Relaxed structures from a DFT study of Mo on C's site in SiC (F-43m)

They can include metastable forms and reference structures, such as a clean host or a free molecule. Learned potentials proposed many of the starting structures, and made any amorphous part.

A periodic cell (C35MoSi36, charge -1, net moment 1 μB), relaxed in HSE06:
72
Lattice="0 -4.3567 8.7134 8.7134 0 4.3567 -4.3567 8.7134 0" pbc="T T T"
C -1.051 3.238 1.071
Si 0.175 1.997 2
Si -2.149 4.326 2.18
Si 2.173 4.384 2.191
Si -0.019 6.536 2.197
Si 2.33 -0.054 2.522
C -1.035 1.079 3.244
C 1.112 3.233 3.221
C -1.089 5.425 3.283
C 3.247 5.461 3.282
C 1.074 7.621 3.28
C 1.089 -1.141 3.383
C 3.37 1.135 3.43
Si 3.97 8.608 4.206
Si -2.139 2.179 4.335
Si 0.001 4.309 4.334
Si -0.005 0.01 4.387
Si 4.416 0.006 4.436
Si 2.186 2.222 4.38
Si 6.506 2.214 4.356
Si 4.337 4.378 4.37
Si -2.17 6.494 4.413
Si 2.116 6.49 4.369
C 1.085 1.134 5.437
C -1.096 3.266 5.446
C 1.05 5.41 5.446
C 3.276 -1.083 5.464
C 5.482 1.109 5.494
C 3.262 3.301 5.476
C -3.299 5.438 5.473
C 5.437 5.432 5.477
C 3.147 7.55 5.473
Si 2.182 0.06 6.502
Si -0.015 2.196 6.543
Si 4.362 2.203 6.546
Si -2.211 4.365 6.514
Si 4.367 6.564 6.545
Si -0.01 -2.175 6.57
Si 4.35 -2.178 6.551
Si 6.543 0.007 6.569
Si 2.163 4.376 6.555
C 5.438 -1.075 7.637
C 1.072 -0.975 7.566
C -1.11 1.116 7.631
C 3.267 1.119 7.619
C -3.318 3.24 7.608
C 1.064 3.282 7.635
C 5.455 3.274 7.635
C -1.1 5.463 7.606
C 3.257 5.468 7.636
Si 2.272 -1.893 8.646
Si 6.525 -2.156 8.727
Si -0.017 0.03 8.715
Si 4.388 0.067 8.71
Si -2.213 2.146 8.745
Si 2.155 2.186 8.711
Si -0.016 4.389 8.727
Si 4.343 4.365 8.714
Mo 1.663 -3.96 9.174
C 5.393 -3.237 9.783
C 7.609 -1.074 9.827
C 3.33 -0.952 9.818
C 1.074 1.103 9.813
C 5.466 1.133 9.797
C -1.078 3.253 9.839
C 3.236 3.277 9.789
Si 2.091 4.36 10.838
Si 4.317 -2.158 10.892
Si 6.517 0.025 10.901
Si 4.334 2.189 10.882
C 7.456 -3.232 11.884
C 5.416 -1.055 11.987

A periodic cell (C35MoSi36, charge -2), relaxed in HSE06:
72
Lattice="0 -4.3567 8.7134 8.7134 0 4.3567 -4.3567 8.7134 0" pbc="T T T"
C -1.038 3.225 1.059
Si 0.212 1.961 1.964
Si -2.14 4.318 2.172
Si -0.017 6.529 2.19
Si 2.281 -0.094 2.501
C -1.021 1.067 3.232
C 1.121 3.222 3.203
C -1.084 5.413 3.282
C 3.254 5.457 3.273
C 1.077 7.613 3.272
C 1.086 -1.165 3.415
C 3.351 1.109 3.405
Si -2.126 2.17 4.328
Si 6.512 2.201 4.348
Si 0.01 4.296 4.324
Si 4.039 8.614 4.266
Si -0.004 -0.003 4.393
Si 4.412 0 4.418
Si 2.19 2.21 4.364
Si 4.341 4.372 4.364
Si -2.165 6.481 4.422
Si 2.121 6.487 4.359
C 1.087 1.135 5.426
C -1.086 3.258 5.44
C 1.061 5.399 5.429
C 3.284 -1.085 5.458
C 5.479 1.103 5.483
C 3.263 3.291 5.467
C -3.296 5.425 5.471
C 5.438 5.421 5.475
C 3.134 7.543 5.466
Si 2.189 0.068 6.487
Si -0.015 2.189 6.542
Si 4.368 2.2 6.537
Si -2.21 4.36 6.511
Si 2.167 4.373 6.548
Si 0.009 6.531 6.539
Si 4.378 6.578 6.532
Si 0.004 -2.193 6.588
Si 6.545 -0.001 6.559
C 1.073 -0.946 7.545
C 5.448 -1.078 7.634
C -1.115 1.118 7.632
C 3.275 1.12 7.612
C -3.308 3.23 7.596
C 1.066 3.277 7.631
C 5.463 3.266 7.629
C -1.073 5.476 7.583
C 3.263 5.462 7.628
Si 2.27 -1.871 8.605
Si 6.535 -2.163 8.726
Si -0.016 0.034 8.706
Si 4.396 0.064 8.702
Si 2.159 2.182 8.708
Si -0.004 4.392 8.733
Si 4.35 4.36 8.71
Si -2.225 2.157 8.753
Mo 1.754 -3.949 9.129
C 5.413 -3.242 9.789
C 7.613 -1.087 9.836
C 3.334 -0.95 9.803
C 1.08 1.097 9.809
C 5.477 1.125 9.79
C -1.065 3.234 9.844
C 3.243 3.27 9.786
Si 2.109 4.353 10.85
Si 4.304 -2.176 10.875
Si 2.182 0.023 10.894
Si 6.518 0.017 10.901
Si 4.351 2.19 10.881
C 7.478 -3.258 11.91
C 5.412 -1.069 11.98

A periodic cell (C35MoSi36, charge +4), relaxed in DD-RSH-CAM:
72
Lattice="0 -4.3567 8.7134 8.7134 0 4.3567 -4.3567 8.7134 0" pbc="T T T"
Si 0.006 0.007 0.006
C -1.172 3.325 1.058
Mo 1.913 1.913 1.918
Si 2.231 -0.354 2.237
Si -0.357 2.234 2.231
Si -2.234 4.394 2.187
Si 0.036 6.498 2.185
C 3.253 1.103 3.248
C 1.11 3.26 3.237
C 1.053 -1.17 3.325
C -1.179 1.057 3.318
C -1.092 5.438 3.26
C 3.29 5.476 3.288
C 1.098 7.621 3.258
Si 6.511 2.173 4.345
Si -0.016 -0.007 4.365
Si 4.374 -0.049 4.364
Si -0.046 4.366 4.372
Si 4.361 4.366 4.364
Si -2.182 6.483 4.398
Si 2.192 6.555 4.36
Si 2.187 2.198 4.499
C 3.26 -1.099 5.435
C 1.07 1.098 5.436
C 5.422 1.088 5.426
C -1.093 3.248 5.439
C 1.117 5.424 5.402
C 5.424 5.463 5.443
C 3.286 3.286 5.466
C -3.277 5.419 5.461
C 3.281 7.653 5.469
Si -0.023 -2.184 6.498
Si 2.184 0.031 6.495
Si 6.495 -0.015 6.527
Si -0.01 2.182 6.548
Si 4.364 2.178 6.545
Si -2.182 4.33 6.515
Si 2.173 4.36 6.544
Si 0.035 6.526 6.482
Si 4.323 6.508 6.538
C 1.056 -1.041 7.539
C -1.028 5.407 7.55
C 5.433 -1.108 7.617
C -1.091 1.08 7.612
C 3.256 1.087 7.615
C 1.09 3.264 7.617
C 5.437 3.267 7.628
C 3.254 5.436 7.623
C -3.242 3.284 7.652
Si 2.233 -2.128 8.361
Si 6.546 -2.18 8.696
Si -0.007 0.01 8.698
Si 4.368 0.014 8.662
Si -2.18 2.143 8.697
Si 2.187 2.194 8.701
Si 6.475 2.179 8.747
Si 0.027 4.344 8.709
Si 4.344 4.351 8.714
C 5.478 -3.284 9.796
C 3.251 -1.116 9.812
C 7.609 -1.09 9.789
C 1.098 1.086 9.778
C 5.404 1.066 9.828
C -1.033 3.19 9.773
C 3.271 3.263 9.807
Si 4.51 -2.177 10.889
Si 6.541 0.002 10.881
Si 2.201 0.15 10.891
Si 4.36 2.202 10.9
Si 2.209 4.344 10.9
C 7.645 -3.247 12.004
C 5.455 -1.069 11.989

A periodic cell (C35MoSi36, charge +3, net moment 1 μB), relaxed in DD-RSH-CAM:
72
Lattice="0 -4.3567 8.7134 8.7134 0 4.3567 -4.3567 8.7134 0" pbc="T T T"
Si 0.061 0.07 0.067
C -1.177 3.341 1.053
Mo 1.758 1.753 1.755
Si -2.241 4.411 2.186
Si 0.057 6.49 2.187
Si 2.33 -0.394 2.334
Si -0.389 2.33 2.321
C 3.248 1.091 3.24
C 1.102 3.252 3.228
C 1.05 -1.175 3.34
C -1.182 1.057 3.331
C -1.089 5.443 3.267
C 3.277 5.46 3.275
C 1.103 7.624 3.264
Si 6.512 2.176 4.339
Si -0.017 -0.005 4.374
Si 4.372 -0.027 4.358
Si 2.178 2.188 4.422
Si -0.024 4.357 4.362
Si 4.352 4.362 4.356
Si -2.179 6.479 4.416
Si 2.204 6.555 4.358
C 3.269 -1.094 5.441
C 1.073 1.105 5.422
C 5.43 1.091 5.431
C -1.094 3.254 5.439
C 3.276 3.27 5.445
C 1.125 5.425 5.401
C 5.417 5.469 5.44
C -3.277 5.419 5.471
C 3.282 7.655 5.467
Si -0.025 -2.183 6.512
Si 6.504 -0.011 6.527
Si 2.186 0.05 6.484
Si -0.009 2.18 6.539
Si 4.36 2.181 6.535
Si -2.183 4.33 6.529
Si 2.18 4.349 6.534
Si 0.053 6.528 6.478
Si 4.321 6.519 6.537
C 1.056 -1.024 7.535
C -1.013 5.404 7.546
C 5.436 -1.103 7.62
C -1.096 1.081 7.609
C 3.264 1.09 7.615
C 1.094 3.258 7.614
C 5.436 3.272 7.628
C 3.255 5.433 7.623
C -3.25 3.287 7.656
Si 2.327 -2.033 8.327
Si 6.54 -2.184 8.701
Si -0.007 0.02 8.698
Si 4.36 0.007 8.681
Si -2.184 2.154 8.696
Si 2.19 2.188 8.706
Si 0.038 4.344 8.71
Si 4.342 4.353 8.72
Si 6.468 2.181 8.761
C 5.47 -3.282 9.8
C 3.248 -1.124 9.806
C 7.606 -1.093 9.793
C 1.106 1.074 9.781
C 5.4 1.071 9.834
C -1.017 3.182 9.769
C 3.269 3.265 9.812
Si 4.444 -2.189 10.88
Si 6.529 -0.005 10.886
Si 2.194 0.079 10.884
Si 4.355 2.201 10.913
Si 2.21 4.355 10.908
C 7.645 -3.247 12.009
C 5.436 -1.082 11.979

A periodic cell (C35MoSi36, charge +2), relaxed in DD-RSH-CAM:
72
Lattice="0 -4.3567 8.7134 8.7134 0 4.3567 -4.3567 8.7134 0" pbc="T T T"
Si 0.061 0.071 0.069
C -1.175 3.343 1.057
Mo 1.642 1.621 1.639
Si -2.237 4.414 2.183
Si 0.063 6.488 2.184
Si 2.372 -0.378 2.374
Si -0.363 2.361 2.351
C 3.256 1.094 3.249
C 1.106 3.256 3.231
C 1.053 -1.173 3.344
C -1.18 1.063 3.333
C -1.088 5.446 3.269
C 3.273 5.455 3.271
C 1.1 7.625 3.27
Si 6.511 2.179 4.342
Si -0.013 0 4.373
Si 4.368 -0.013 4.357
Si 2.177 2.189 4.386
Si -0.007 4.353 4.353
Si 4.351 4.362 4.354
Si -2.18 6.482 4.419
Si 2.208 6.553 4.356
C 3.271 -1.092 5.445
C 1.077 1.111 5.416
C 5.435 1.092 5.439
C -1.09 3.259 5.435
C 3.274 3.268 5.441
C 1.124 5.431 5.403
C 5.415 5.474 5.442
C -3.275 5.417 5.475
C 3.272 7.649 5.468
Si -0.023 -2.182 6.517
Si 6.508 -0.008 6.533
Si 2.183 0.055 6.484
Si -0.007 2.181 6.534
Si 4.359 2.184 6.534
Si -2.178 4.329 6.534
Si 2.182 4.349 6.529
Si 0.057 6.526 6.481
Si 4.322 6.527 6.538
C 1.058 -1.02 7.535
C -1.012 5.407 7.545
C 5.433 -1.099 7.622
C -1.095 1.082 7.608
C 3.267 1.091 7.616
C -3.251 3.28 7.649
C 1.094 3.258 7.615
C 5.439 3.273 7.628
C 3.254 5.434 7.625
Si 2.361 -1.999 8.347
Si 6.534 -2.183 8.704
Si -0.004 0.02 8.701
Si 4.353 0.002 8.698
Si -2.183 2.159 8.698
Si 2.19 2.185 8.708
Si 0.036 4.347 8.712
Si 4.344 4.354 8.72
Si 6.472 2.179 8.764
C 5.464 -3.281 9.804
C 3.254 -1.121 9.81
C 7.607 -1.092 9.793
C 1.112 1.067 9.784
C 5.401 1.079 9.834
C -1.013 3.182 9.771
C 3.269 3.267 9.811
Si 4.41 -2.19 10.879
Si 2.195 0.044 10.883
Si 6.525 -0.005 10.887
Si 4.352 2.198 10.917
Si 2.205 4.357 10.909
C 7.637 -3.246 12.002
C 5.432 -1.085 11.977

A periodic cell (C35MoSi36, charge +1, net moment 1 μB), relaxed in DD-RSH-CAM:
72
Lattice="0 -4.3567 8.7134 8.7134 0 4.3567 -4.3567 8.7134 0" pbc="T T T"
C -1.064 3.253 1.075
Si 0.111 2.08 2.068
Si -2.159 4.335 2.182
Si 2.17 4.383 2.194
Si -0.005 6.526 2.201
Si 2.392 -0.122 2.569
C 1.106 3.251 3.24
C -1.052 1.085 3.252
C -1.09 5.432 3.279
C 3.25 5.458 3.284
C 1.082 7.625 3.28
C 1.074 -1.144 3.355
C 3.376 1.142 3.407
Si 3.956 8.575 4.14
Si -2.154 2.189 4.341
Si -0.001 4.326 4.342
Si -0.009 0.018 4.378
Si 4.425 0.006 4.437
Si 2.184 2.223 4.38
Si 6.509 2.215 4.362
Si 4.341 4.373 4.368
Si -2.172 6.487 4.408
Si 2.125 6.49 4.372
C 1.085 1.129 5.432
C -1.093 3.27 5.445
C 3.268 -1.086 5.461
C 5.482 1.108 5.492
C 3.265 3.296 5.47
C -3.295 5.437 5.472
C 1.049 5.426 5.465
C 5.443 5.438 5.467
C 3.195 7.567 5.477
Si -0.02 -2.161 6.532
Si 2.178 0.06 6.497
Si -0.008 2.196 6.537
Si 4.361 2.201 6.548
Si -2.208 4.348 6.506
Si 4.361 6.527 6.549
Si 4.339 -2.173 6.558
Si 6.541 0.011 6.569
Si 2.17 4.37 6.553
C 5.431 -1.083 7.634
C 1.056 -0.992 7.559
C -1.102 1.114 7.625
C 3.265 1.109 7.621
C -3.301 3.257 7.622
C 1.074 3.277 7.63
C 5.451 3.277 7.632
C -1.143 5.433 7.647
C 3.257 5.46 7.638
Si 2.277 -1.866 8.61
Si 6.526 -2.159 8.719
Si -0.021 0.03 8.717
Si 4.388 0.06 8.713
Si -2.2 2.14 8.731
Si 2.164 2.184 8.711
Si 0.004 4.366 8.716
Si 4.344 4.359 8.712
Mo 1.606 -3.915 9.257
C 5.396 -3.242 9.777
C 7.606 -1.068 9.81
C 3.323 -0.986 9.826
C 1.076 1.101 9.808
C 5.46 1.132 9.803
C -1.09 3.268 9.827
C 3.242 3.276 9.794
Si 2.098 4.361 10.829
Si 4.354 -2.15 10.9
Si 6.522 0.025 10.898
Si 4.33 2.181 10.88
C 7.478 -3.217 11.878
C 5.429 -1.054 11.987

A periodic cell (C35MoSi36, net moment 2 μB), relaxed in DD-RSH-CAM:
72
Lattice="0 -4.3567 8.7134 8.7134 0 4.3567 -4.3567 8.7134 0" pbc="T T T"
C -1.059 3.244 1.071
Si 0.144 2.033 2.032
Si -2.156 4.331 2.18
Si 2.172 4.383 2.191
Si -0.015 6.53 2.199
Si 2.31 -0.122 2.541
C -1.048 1.081 3.248
C 1.107 3.241 3.225
C -1.093 5.427 3.282
C 3.251 5.46 3.282
C 1.077 7.621 3.276
C 1.065 -1.166 3.396
C 3.35 1.126 3.389
Si 3.989 8.589 4.23
Si -2.146 2.185 4.338
Si 0 4.315 4.335
Si -0.016 0.009 4.387
Si 4.41 0.007 4.418
Si 2.181 2.22 4.368
Si 6.509 2.21 4.36
Si 4.338 4.375 4.37
Si -2.174 6.484 4.419
Si 2.118 6.488 4.367
C 1.081 1.136 5.427
C -1.092 3.268 5.446
C 1.053 5.413 5.446
C 3.272 -1.082 5.456
C 5.472 1.106 5.487
C 3.261 3.293 5.468
C -3.295 5.428 5.481
C 5.437 5.439 5.473
C 3.15 7.546 5.483
Si 4.357 -2.168 6.541
Si 2.18 0.069 6.488
Si -0.013 2.195 6.54
Si 4.361 2.203 6.545
Si -2.202 4.353 6.515
Si 2.165 4.369 6.55
Si -0.016 -2.17 6.553
Si 6.535 0.006 6.57
Si 4.354 6.543 6.553
C 1.058 -0.965 7.543
C 5.437 -1.078 7.638
C -1.11 1.117 7.631
C 3.266 1.116 7.62
C -3.302 3.254 7.628
C 1.068 3.277 7.632
C 5.452 3.275 7.632
C -1.099 5.469 7.611
C 3.253 5.455 7.64
Si 2.296 -1.83 8.584
Si 6.524 -2.16 8.724
Si -0.023 0.031 8.714
Si 4.395 0.067 8.713
Si -2.21 2.151 8.741
Si 2.161 2.186 8.714
Si 0.002 4.377 8.72
Si 4.344 4.358 8.717
Mo 1.678 -3.877 9.204
C 5.402 -3.244 9.788
C 7.601 -1.076 9.825
C 3.335 -0.964 9.822
C 1.075 1.101 9.81
C 5.465 1.137 9.804
C -1.089 3.259 9.834
C 3.242 3.274 9.797
Si 2.108 4.358 10.847
Si 4.337 -2.156 10.897
Si 6.516 0.023 10.904
Si 4.337 2.191 10.889
C 7.49 -3.237 11.905
C 5.421 -1.06 11.99

A periodic cell (C35MoSi36, charge -1, net moment 1 μB), relaxed in DD-RSH-CAM:
72
Lattice="0 -4.3567 8.7134 8.7134 0 4.3567 -4.3567 8.7134 0" pbc="T T T"
C -1.051 3.238 1.071
Si 0.172 1.999 2.004
Si -2.15 4.327 2.181
Si 2.173 4.384 2.192
Si -0.02 6.536 2.196
Si 2.328 -0.054 2.519
C -1.036 1.078 3.244
C 1.112 3.234 3.222
C -1.09 5.425 3.283
C 3.247 5.462 3.283
C 1.073 7.622 3.28
C 1.088 -1.14 3.382
C 3.368 1.134 3.428
Si 3.969 8.604 4.207
Si -2.14 2.179 4.337
Si 0.001 4.311 4.334
Si -0.006 0.01 4.388
Si 4.415 0.007 4.436
Si 2.186 2.221 4.38
Si 6.506 2.213 4.356
Si 4.337 4.378 4.37
Si -2.17 6.495 4.413
Si 2.115 6.49 4.369
C 1.085 1.134 5.437
C -1.095 3.265 5.446
C 1.051 5.41 5.446
C 3.276 -1.083 5.464
C 5.482 1.109 5.493
C 3.263 3.3 5.476
C -3.298 5.438 5.472
C 5.436 5.432 5.476
C 3.145 7.549 5.475
Si 4.351 -2.177 6.55
Si 2.182 0.06 6.502
Si -0.015 2.196 6.543
Si 4.362 2.203 6.546
Si -2.209 4.365 6.513
Si 4.366 6.564 6.545
Si -0.01 -2.175 6.569
Si 6.542 0.008 6.569
Si 2.164 4.376 6.555
C 5.438 -1.075 7.638
C 1.072 -0.978 7.567
C -1.11 1.115 7.631
C 3.267 1.119 7.619
C -3.316 3.24 7.608
C 1.064 3.282 7.635
C 5.455 3.274 7.635
C -1.098 5.463 7.605
C 3.257 5.467 7.636
Si 2.277 -1.891 8.644
Si 6.525 -2.157 8.727
Si -0.017 0.03 8.716
Si 4.389 0.068 8.711
Si -2.212 2.146 8.745
Si 2.155 2.186 8.712
Si -0.015 4.389 8.726
Si 4.343 4.365 8.714
Mo 1.664 -3.958 9.169
C 5.393 -3.237 9.783
C 7.609 -1.075 9.827
C 3.331 -0.951 9.82
C 1.073 1.103 9.813
C 5.466 1.133 9.799
C -1.078 3.253 9.837
C 3.236 3.277 9.79
Si 2.092 4.36 10.839
Si 4.317 -2.159 10.892
Si 6.517 0.025 10.902
Si 4.334 2.19 10.883
C 7.458 -3.233 11.886
C 5.417 -1.056 11.987

A periodic cell (C35MoSi36, charge -2), relaxed in DD-RSH-CAM:
72
Lattice="0 -4.3567 8.7134 8.7134 0 4.3567 -4.3567 8.7134 0" pbc="T T T"
C -1.039 3.226 1.059
Si 0.207 1.964 1.968
Si -2.141 4.318 2.173
Si -0.017 6.529 2.19
Si 2.282 -0.095 2.502
C -1.022 1.067 3.232
C 1.121 3.223 3.203
C -1.085 5.414 3.282
C 3.254 5.457 3.274
C 1.077 7.613 3.272
C 1.085 -1.164 3.414
C 3.35 1.108 3.404
Si -2.127 2.169 4.33
Si 6.511 2.201 4.348
Si 0.009 4.298 4.325
Si 4.04 8.614 4.266
Si -0.005 -0.003 4.394
Si 4.411 0 4.418
Si 2.19 2.21 4.364
Si 4.341 4.371 4.364
Si -2.165 6.482 4.422
Si 2.121 6.489 4.36
C 1.087 1.134 5.425
C -1.085 3.258 5.44
C 1.061 5.4 5.43
C 3.283 -1.085 5.458
C 5.479 1.103 5.482
C 3.263 3.291 5.467
C -3.296 5.425 5.47
C 5.437 5.421 5.475
C 3.135 7.544 5.466
Si 2.189 0.069 6.488
Si -0.014 2.189 6.541
Si 4.368 2.199 6.537
Si -2.209 4.36 6.509
Si 2.167 4.373 6.548
Si 0.009 6.532 6.539
Si 4.378 6.577 6.531
Si 0.004 -2.194 6.587
Si 6.544 0 6.559
C 1.073 -0.947 7.545
C 5.448 -1.078 7.634
C -1.115 1.117 7.631
C 3.275 1.119 7.612
C -3.306 3.23 7.597
C 1.066 3.276 7.631
C 5.463 3.266 7.629
C -1.073 5.474 7.583
C 3.263 5.461 7.627
Si 2.272 -1.871 8.603
Si 6.535 -2.164 8.726
Si -0.015 0.035 8.707
Si 4.396 0.064 8.703
Si 2.159 2.182 8.709
Si -0.002 4.392 8.732
Si 4.35 4.36 8.71
Si -2.224 2.155 8.752
Mo 1.758 -3.952 9.126
C 5.414 -3.243 9.789
C 7.613 -1.088 9.836
C 3.333 -0.951 9.803
C 1.079 1.097 9.809
C 5.476 1.125 9.792
C -1.065 3.234 9.842
C 3.243 3.27 9.786
Si 4.305 -2.176 10.875
Si 2.182 0.024 10.895
Si 6.518 0.017 10.901
Si 4.351 2.191 10.882
Si 2.11 4.353 10.85
C 7.48 -3.258 11.911
C 5.412 -1.07 11.98

A periodic cell (C35MoSi36, charge +2), relaxed in HSE06:
72
Lattice="0 -4.3567 8.7134 8.7134 0 4.3567 -4.3567 8.7134 0" pbc="T T T"
C -1.069 3.252 1.071
Si 0.07 2.107 2.102
Si -2.163 4.332 2.18
Si 2.171 4.378 2.19
Si 0.002 6.516 2.195
Si 2.376 -0.196 2.559
C 1.105 3.25 3.238
C -1.062 1.078 3.255
C 3.345 1.123 3.348
C -1.088 5.43 3.271
C 3.259 5.451 3.28
C 1.087 7.618 3.267
C 1.06 -1.167 3.356
Si 3.977 8.528 4.169
Si -2.155 2.188 4.343
Si 0.001 4.324 4.339
Si -0.014 0.009 4.375
Si 4.419 0.001 4.409
Si 2.181 2.213 4.364
Si 6.518 2.203 4.361
Si 4.348 4.359 4.364
Si -2.171 6.472 4.407
Si 2.127 6.478 4.363
C 3.272 -1.09 5.445
C 1.085 1.121 5.42
C -1.084 3.264 5.443
C 5.473 1.098 5.474
C 3.268 3.278 5.455
C -3.286 5.422 5.469
C 1.06 5.419 5.457
C 5.445 5.432 5.46
C 3.191 7.551 5.484
Si -0.013 -2.171 6.516
Si 4.363 -2.168 6.533
Si 2.185 0.062 6.478
Si -0.002 2.185 6.533
Si 4.364 2.193 6.54
Si -2.188 4.342 6.497
Si 2.178 4.355 6.542
Si 4.355 6.503 6.549
Si 6.534 0.006 6.564
C 1.058 -1.001 7.543
C 5.436 -1.089 7.633
C -1.094 1.1 7.622
C 3.271 1.099 7.617
C 1.084 3.265 7.624
C 5.453 3.267 7.626
C -1.12 5.436 7.639
C 3.259 5.44 7.635
C -3.266 3.273 7.651
Si 2.354 -1.807 8.528
Si 6.535 -2.169 8.711
Si -0.017 0.019 8.713
Si 4.406 0.064 8.712
Si -2.19 2.123 8.725
Si 2.175 2.176 8.708
Si 4.35 4.345 8.708
Si 0.033 4.36 8.707
Mo 1.633 -3.826 9.263
C 5.419 -3.252 9.783
C 7.609 -1.081 9.806
C 3.334 -0.997 9.826
C 1.081 1.096 9.798
C 5.47 1.13 9.812
C -1.105 3.275 9.799
C 3.257 3.266 9.799
Si 2.125 4.351 10.837
Si 4.373 -2.159 10.895
Si 6.53 0.011 10.896
Si 4.338 2.175 10.884
C 7.531 -3.236 11.907
C 5.438 -1.07 11.985

A periodic cell (C35MoSi36, charge +2), relaxed in DD-RSH-CAM:
72
Lattice="0 -4.3567 8.7134 8.7134 0 4.3567 -4.3567 8.7134 0" pbc="T T T"
C -1.069 3.252 1.072
Si 0.067 2.109 2.104
Si -2.163 4.332 2.18
Si 2.171 4.378 2.19
Si 0.002 6.516 2.195
Si 2.378 -0.198 2.558
C 1.104 3.25 3.239
C -1.063 1.078 3.255
C 3.345 1.124 3.348
C -1.089 5.431 3.271
C 3.258 5.45 3.28
C 1.087 7.618 3.268
C 1.059 -1.166 3.356
Si 3.979 8.526 4.167
Si -2.156 2.188 4.344
Si 0.001 4.325 4.34
Si -0.014 0.009 4.375
Si 4.419 0.001 4.409
Si 2.18 2.213 4.364
Si 6.517 2.203 4.362
Si 4.348 4.359 4.364
Si -2.171 6.473 4.407
Si 2.127 6.479 4.363
C 3.272 -1.09 5.445
C 1.085 1.121 5.42
C -1.084 3.264 5.443
C 5.473 1.098 5.474
C 3.268 3.278 5.455
C -3.286 5.422 5.469
C 1.061 5.419 5.456
C 5.445 5.432 5.46
C 3.191 7.552 5.485
Si -0.012 -2.171 6.516
Si 4.363 -2.168 6.533
Si 2.185 0.062 6.479
Si -0.002 2.185 6.533
Si 4.363 2.193 6.54
Si -2.188 4.342 6.498
Si 2.178 4.355 6.542
Si 4.355 6.503 6.548
Si 6.534 0.006 6.564
C 1.058 -1.002 7.544
C 5.436 -1.089 7.633
C -1.095 1.099 7.622
C 3.271 1.098 7.618
C -3.265 3.272 7.65
C 1.084 3.265 7.623
C 5.452 3.267 7.626
C -1.119 5.435 7.637
C 3.259 5.441 7.634
Si 2.356 -1.809 8.526
Si 6.536 -2.169 8.711
Si -0.017 0.019 8.714
Si 4.406 0.063 8.712
Si -2.191 2.123 8.725
Si 2.175 2.177 8.708
Si 4.35 4.346 8.708
Si 0.033 4.36 8.707
Mo 1.631 -3.824 9.265
C 5.419 -3.252 9.783
C 7.609 -1.081 9.807
C 3.333 -0.997 9.827
C 1.081 1.096 9.798
C 5.469 1.13 9.812
C -1.103 3.274 9.797
C 3.257 3.266 9.8
Si 2.125 4.352 10.837
Si 4.374 -2.159 10.894
Si 6.53 0.011 10.896
Si 4.338 2.174 10.884
C 7.532 -3.235 11.908
C 5.438 -1.071 11.985

A periodic cell (C35MoSi36, charge +1, atomic moments summing to 0.7 μB), relaxed in r2SCAN:
72
Lattice="0 -4.3567 8.7134 8.7134 0 4.3567 -4.3567 8.7134 0" pbc="T T T"
Si 0.088 0.112 0.114
C -1.195 3.336 1.055
Mo 1.723 1.608 1.613
Si -2.24 4.398 2.179
Si 0.051 6.481 2.184
Si -0.314 2.281 2.262
Si 2.312 -0.408 2.392
C 1.104 3.249 3.211
C -1.196 1.071 3.319
C 3.274 1.058 3.269
C -1.093 5.429 3.267
C 3.266 5.454 3.264
C 1.104 7.613 3.266
C 1.034 -1.233 3.375
Si -0.026 -0.004 4.349
Si 6.502 2.178 4.337
Si -0.009 4.33 4.333
Si 4.34 4.361 4.348
Si 4.369 -0.025 4.353
Si 2.171 2.176 4.359
Si -2.184 6.455 4.425
Si 2.208 6.55 4.356
C 3.268 -1.105 5.439
C 1.066 1.112 5.393
C 5.431 1.085 5.437
C -1.1 3.256 5.433
C 3.262 3.262 5.428
C 1.116 5.421 5.393
C 5.406 5.464 5.441
C -3.286 5.401 5.485
C 3.271 7.646 5.465
Si -0.037 -2.179 6.51
Si 6.506 -0.009 6.53
Si 2.176 0.059 6.458
Si -0.018 2.172 6.523
Si 4.353 2.184 6.523
Si -2.186 4.326 6.544
Si 2.168 4.338 6.522
Si 0.045 6.519 6.481
Si 4.311 6.512 6.54
C 1.042 -0.991 7.484
C 5.432 -1.102 7.61
C -1.109 1.079 7.605
C 3.259 1.098 7.599
C 1.076 3.252 7.611
C 5.422 3.274 7.624
C -1.028 5.416 7.551
C 3.236 5.421 7.622
C -3.26 3.283 7.661
Si 2.311 -1.971 8.328
Si 6.52 -2.188 8.698
Si -0.018 0.003 8.693
Si 4.356 0.012 8.684
Si -2.192 2.158 8.702
Si 2.177 2.179 8.701
Si 6.471 2.181 8.748
Si 0.013 4.343 8.715
Si 4.334 4.348 8.72
C 5.454 -3.288 9.799
C 3.276 -1.082 9.771
C 7.589 -1.093 9.783
C 1.098 1.061 9.774
C 5.403 1.095 9.829
C -1.025 3.172 9.784
C 3.257 3.26 9.809
Si 4.395 -2.196 10.868
Si 2.189 0.039 10.865
Si 6.511 -0.004 10.881
Si 4.351 2.203 10.919
Si 2.201 4.356 10.911
C 7.633 -3.249 12.003
C 5.414 -1.088 11.969
